Relaxed structures: Hf5ZrN6

One point defect at a time was put into Hf5ZrN6: N vacancy (site 2 of 3); Hf vacancy (site 3 of 3). The perfect cell has 48 atoms. Its lattice was held, and the atoms relaxed.

A neutral N vacancy (site 2 of 3) in Hf5ZrN6 (P-6m2), 48-atom cell, relaxed in PBE (VASP):
{"group": "P3m1", "cell": {"a": 6.312, "c": 16.353}, "sites": [["Hf", "1a", 0, 0, 0.1669], ["Hf", "1a", 0, 0, 0.8354], ["Hf", "1c", "2/3", "1/3", 0.3323], ["Hf", "1c", "2/3", "1/3", 0.6669], ["Hf", "1c", "2/3", "1/3", 0.9983], ["Hf", "3d", 0.164, 0.328, 0.0006], ["Hf", "3d", 0.1666, 0.3332, 0.6684], ["Hf", "3d", 0.1667, 0.3333, 0.3327], ["Hf", "3d", 0.5001, 0.0001, 0.1653], ["Hf", "3d", 0.5026, 0.0053, 0.8331], ["N", "1b", "1/3", "2/3", 0.0796], ["N", "1b", "1/3", "2/3", 0.2486], ["N", "1b", "1/3", "2/3", 0.4145], ["N", "1b", "1/3", "2/3", 0.586], ["N", "1b", "1/3", "2/3", 0.7545], ["N", "3d", 0.3327, 0.1664, 0.7509], ["N", "3d", 0.3332, 0.1666, 0.2489], ["N", "3d", 0.3333, 0.1667, 0.4146], ["N", "3d", 0.3334, 0.1667, 0.9169], ["N", "3d", 0.3336, 0.1668, 0.5856], ["N", "3d", 0.3338, 0.1669, 0.0831], ["Zr", "1a", 0, 0, 0.5002], ["Zr", "3d", 0.5, 0, 0.4999]]}

A neutral Hf vacancy (site 3 of 3) in Hf5ZrN6 (P-6m2), 48-atom cell, relaxed in PBE (VASP):
{"group": "P3m1", "cell": {"a": 6.312, "c": 16.353}, "sites": [["Hf", "1a", 0, 0, 0.0006], ["Hf", "1a", 0, 0, 0.6668], ["Hf", "1b", "1/3", "2/3", 0.1636], ["Hf", "1b", "1/3", "2/3", 0.8337], ["Hf", "3d", 0.0112, 0.5056, 0.3331], ["Hf", "3d", 0.3278, 0.1639, 0.169], ["Hf", "3d", 0.3328, 0.1664, 0.8336], ["Hf", "3d", 0.5004, 0.0009, 0.0015], ["Hf", "3d", 0.5004, 0.0009, 0.6661], ["N", "1c", "2/3", "1/3", 0.0838], ["N", "1c", "2/3", "1/3", 0.2508], ["N", "1c", "2/3", "1/3", 0.4131], ["N", "1c", "2/3", "1/3", 0.5848], ["N", "1c", "2/3", "1/3", 0.7507], ["N", "1c", "2/3", "1/3", 0.9171], ["N", "3d", 0.1654, 0.3307, 0.586], ["N", "3d", 0.1656, 0.3311, 0.0821], ["N", "3d", 0.1669, 0.3338, 0.9169], ["N", "3d", 0.167, 0.334, 0.7507], ["N", "3d", 0.1744, 0.3488, 0.2462], ["N", "3d", 0.1749, 0.3499, 0.4177], ["Zr", "1b", "1/3", "2/3", 0.503], ["Zr", "3d", 0.3284, 0.1642, 0.497]]}
